Relaxed structures: InGaSSe

Sheets with different numbers of (0001) layers were taken from layered InGaSSe, stacked as in the bulk. Indices refer to the conventional cell of the ordered crystal (P-3m1). Each sheet stands free in vacuum, and its atoms and in-plane lattice relaxed.

A sheet of InGaSSe (P-3m1), 1 layer, relaxed in PBE+D3(BJ) (GPAW):
4
Lattice="3.7984 0 0 -1.8992 3.2895 0 0 0 18.0353" pbc="T T F"
Se 1.899 1.097 6.498
In 0 2.193 7.912
Ga 0 2.193 10.531
S 1.899 1.097 11.55

A sheet of InGaSSe (P-3m1), 2 layers, relaxed in PBE+D3(BJ) (GPAW):
8
Lattice="3.8008 0 0 -1.9004 3.2915 0 0 0 26.0963" pbc="T T F"
Se 1.9 1.097 6.496
In 0 2.194 7.908
Ga 0 2.194 10.525
S 1.9 1.097 11.537
S 0 2.194 14.56
Ga 1.9 1.097 15.571
In 1.9 1.097 18.188
Se 0 2.194 19.601

A sheet of InGaSSe (P-3m1), 3 layers, relaxed in PBE+D3(BJ) (GPAW):
12
Lattice="3.8005 0 0 -1.9002 3.2913 0 0 0 34.1712" pbc="T T F"
Se 1.9 1.097 6.503
In 0 2.194 7.915
Ga 0 2.194 10.532
S 1.9 1.097 11.543
S 0 2.194 14.555
Ga 1.9 1.097 15.564
In 1.9 1.097 18.181
Se 0 2.194 19.591
Se 1.9 1.097 22.638
In 0 2.194 24.049
Ga 0 2.194 26.667
S 1.9 1.097 27.683
